Relaxed structures: Co4CuSe8

Biaxial strain was applied to Co4CuSe8 in the (111) plane. Positive strain is tensile. Indices refer to the conventional cell of the ordered crystal (F-43m). The atoms and the rest of the lattice relaxed, so that the only stress is the imposed one.

Co4CuSe8 (F-43m), relaxed in GAM (VASP):
{"group": "F-43m", "cell": {"a": 10.18}, "sites": [["Co", "16e", 0.1233, 0.1233, 0.6233], ["Cu", "4a", 0, 0, 0], ["Se", "16e", 0.1064, 0.1064, 0.3936], ["Se", "16e", 0.1393, 0.1393, 0.8607]]}

Co4CuSe8 (F-43m), -1% biaxial strain in the (111) plane, relaxed in r2SCAN (VASP):
{"group": "R3m", "cell": {"a": 6.914, "c": 17.314}, "sites": [["Co", "3a", 0, 0, 0.6232], ["Co", "9b", 0.0086, 0.5043, 0.1258], ["Cu", "3a", 0, 0, 0.998], ["Se", "3a", 0, 0, 0.3841], ["Se", "3a", 0, 0, 0.8634], ["Se", "9b", 0.0302, 0.5151, 0.379], ["Se", "9b", 0.1797, 0.3593, 0.2056]]}

Co4CuSe8 (F-43m), -1% biaxial strain in the (111) plane, relaxed in PBEsol (VASP):
{"group": "R3m", "cell": {"a": 6.839, "c": 17.146}, "sites": [["Co", "3a", 0, 0, 0.6237], ["Co", "9b", 0.0121, 0.506, 0.1257], ["Cu", "3a", 0, 0, 0.9972], ["Se", "3a", 0, 0, 0.3818], ["Se", "3a", 0, 0, 0.8619], ["Se", "9b", 0.0312, 0.5156, 0.3795], ["Se", "9b", 0.1787, 0.3573, 0.2066]]}

Co4CuSe8 (F-43m), -1% biaxial strain in the (111) plane, relaxed in GAM (VASP):
{"group": "R3m", "cell": {"a": 7.126, "c": 17.825}, "sites": [["Co", "3a", 0, 0, 0.3761], ["Co", "9b", 0.1693, 0.3385, 0.2076], ["Cu", "3a", 0, 0, 0.0016], ["Se", "3a", 0, 0, 0.139], ["Se", "3a", 0, 0, 0.6077], ["Se", "9b", 0.0484, 0.5242, 0.1307], ["Se", "9b", 0.1858, 0.3716, 0.9535]]}

Co4CuSe8 (F-43m), -0.5% biaxial strain in the (111) plane, relaxed in r2SCAN (VASP):
{"group": "R3m", "cell": {"a": 6.949, "c": 17.207}, "sites": [["Co", "3a", 0, 0, 0.3772], ["Co", "9b", 0.1705, 0.341, 0.2075], ["Cu", "3a", 0, 0, 0.0009], ["Se", "3a", 0, 0, 0.1365], ["Se", "3a", 0, 0, 0.6154], ["Se", "9b", 0.0263, 0.5131, 0.1281], ["Se", "9b", 0.1819, 0.3638, 0.9544]]}

Co4CuSe8 (F-43m), -0.5% biaxial strain in the (111) plane, relaxed in PBEsol (VASP):
{"group": "R3m", "cell": {"a": 6.873, "c": 17.03}, "sites": [["Co", "3a", 0, 0, 0.6227], ["Co", "9b", 0.0099, 0.505, 0.1259], ["Cu", "3a", 0, 0, 0.9987], ["Se", "3a", 0, 0, 0.383], ["Se", "3a", 0, 0, 0.8624], ["Se", "9b", 0.0319, 0.516, 0.3792], ["Se", "9b", 0.1785, 0.3571, 0.2059]]}

Co4CuSe8 (F-43m), -0.5% biaxial strain in the (111) plane, relaxed in GAM (VASP):
{"group": "R3m", "cell": {"a": 7.162, "c": 17.728}, "sites": [["Co", "3a", 0, 0, 0.6236], ["Co", "9b", 0.0048, 0.5024, 0.1257], ["Cu", "3a", 0, 0, 0.9992], ["Se", "3a", 0, 0, 0.3929], ["Se", "3a", 0, 0, 0.8608], ["Se", "9b", 0.0382, 0.5191, 0.3798], ["Se", "9b", 0.1912, 0.3823, 0.2024]]}

Co4CuSe8 (F-43m), +0.5% biaxial strain in the (111) plane, relaxed in r2SCAN (VASP):
{"group": "R3m", "cell": {"a": 7.019, "c": 17.011}, "sites": [["Co", "3a", 0, 0, 0.622], ["Co", "9b", 0.0065, 0.5033, 0.1259], ["Cu", "3a", 0, 0, 0.0009], ["Se", "3a", 0, 0, 0.3854], ["Se", "3a", 0, 0, 0.8635], ["Se", "9b", 0.0309, 0.5154, 0.3788], ["Se", "9b", 0.1803, 0.3605, 0.2047]]}

Co4CuSe8 (F-43m), +0.5% biaxial strain in the (111) plane, relaxed in PBEsol (VASP):
{"group": "R3m", "cell": {"a": 6.942, "c": 16.82}, "sites": [["Co", "3a", 0, 0, 0.3788], ["Co", "9b", 0.1703, 0.3407, 0.2072], ["Cu", "3a", 0, 0, 0.9988], ["Se", "3a", 0, 0, 0.137], ["Se", "3a", 0, 0, 0.6155], ["Se", "9b", 0.0238, 0.5119, 0.1284], ["Se", "9b", 0.1832, 0.3663, 0.9544]]}

Co4CuSe8 (F-43m), +0.5% biaxial strain in the (111) plane, relaxed in GAM (VASP):
{"group": "R3m", "cell": {"a": 7.234, "c": 17.544}, "sites": [["Co", "3a", 0, 0, 0.6231], ["Co", "9b", 0.0044, 0.5022, 0.1254], ["Cu", "3a", 0, 0, 0.0007], ["Se", "3a", 0, 0, 0.394], ["Se", "3a", 0, 0, 0.8605], ["Se", "9b", 0.0382, 0.5191, 0.3798], ["Se", "9b", 0.1918, 0.3835, 0.202]]}

Co4CuSe8 (F-43m), +1% biaxial strain in the (111) plane, relaxed in r2SCAN (VASP):
{"group": "R3m", "cell": {"a": 7.054, "c": 16.927}, "sites": [["Co", "3a", 0, 0, 0.6217], ["Co", "9b", 0.0061, 0.5031, 0.1259], ["Cu", "3a", 0, 0, 0.0017], ["Se", "3a", 0, 0, 0.3857], ["Se", "3a", 0, 0, 0.8634], ["Se", "9b", 0.031, 0.5155, 0.3788], ["Se", "9b", 0.1807, 0.3613, 0.2045]]}

Co4CuSe8 (F-43m), +1% biaxial strain in the (111) plane, relaxed in PBEsol (VASP):
{"group": "R3m", "cell": {"a": 6.977, "c": 16.729}, "sites": [["Co", "3a", 0, 0, 0.6208], ["Co", "9b", 0.0069, 0.5034, 0.1262], ["Cu", "3a", 0, 0, 0.0021], ["Se", "3a", 0, 0, 0.3849], ["Se", "3a", 0, 0, 0.8631], ["Se", "9b", 0.0333, 0.5167, 0.3789], ["Se", "9b", 0.1789, 0.3577, 0.2046]]}

Co4CuSe8 (F-43m), +1% biaxial strain in the (111) plane, relaxed in GAM (VASP):
{"group": "R3m", "cell": {"a": 7.27, "c": 17.463}, "sites": [["Co", "3a", 0, 0, 0.3769], ["Co", "9b", 0.1688, 0.3377, 0.208], ["Cu", "3a", 0, 0, 0.9987], ["Se", "3a", 0, 0, 0.1398], ["Se", "3a", 0, 0, 0.6057], ["Se", "9b", 0.0511, 0.5256, 0.1315], ["Se", "9b", 0.1857, 0.3715, 0.9534]]}

Co4CuSe8 (F-43m), +1% biaxial strain in the (111) plane, other dimensions held, relaxed in r2SCAN (VASP):
{"group": "R3m", "cell": {"a": 7.054, "c": 17.107}, "sites": [["Co", "3a", 0, 0, 0.6223], ["Co", "9b", 0.0062, 0.5031, 0.1258], ["Cu", "3a", 0, 0, 0.0007], ["Se", "3a", 0, 0, 0.3864], ["Se", "3a", 0, 0, 0.8633], ["Se", "9b", 0.0312, 0.5156, 0.3789], ["Se", "9b", 0.1817, 0.3635, 0.2044]]}

Co4CuSe8 (F-43m), +1% biaxial strain in the (111) plane, other dimensions held, relaxed in PBEsol (VASP):
{"group": "R3m", "cell": {"a": 6.977, "c": 16.92}, "sites": [["Co", "3a", 0, 0, 0.6217], ["Co", "9b", 0.0068, 0.5034, 0.126], ["Cu", "3a", 0, 0, 0.0009], ["Se", "3a", 0, 0, 0.3857], ["Se", "3a", 0, 0, 0.8628], ["Se", "9b", 0.0332, 0.5166, 0.379], ["Se", "9b", 0.1805, 0.3609, 0.2046]]}

Co4CuSe8 (F-43m), +1% biaxial strain in the (111) plane, other dimensions held, relaxed in GAM (VASP):
{"group": "R3m", "cell": {"a": 7.27, "c": 17.631}, "sites": [["Co", "3a", 0, 0, 0.3768], ["Co", "9b", 0.1688, 0.3376, 0.2079], ["Cu", "3a", 0, 0, 0.9992], ["Se", "3a", 0, 0, 0.1397], ["Se", "3a", 0, 0, 0.605], ["Se", "9b", 0.0528, 0.5264, 0.1317], ["Se", "9b", 0.186, 0.372, 0.9535]]}
